Relaxed structures: HfSnSi2O8

In HfSnSi2O8, every Sn atom was replaced by Ge or Pb. Each began in the structure of HfSnSi2O8, and the atoms and the lattice relaxed within its symmetry.

HfGeSi2O8 (I-4m2), held on the lattice of HfSnSi2O8, relaxed in PBEsol (VASP):
{"group": "I-4m2", "cell": {"a": 6.541, "c": 6.014}, "sites": [["Ge", "2a", 0, 0, 0], ["Hf", "2c", 0, 0.5, 0.25], ["O", "8i", 0, 0.1837, 0.3132], ["O", "8i", 0, 0.3117, 0.9357], ["Si", "2b", 0, 0, 0.5], ["Si", "2d", 0, 0.5, 0.75]]}
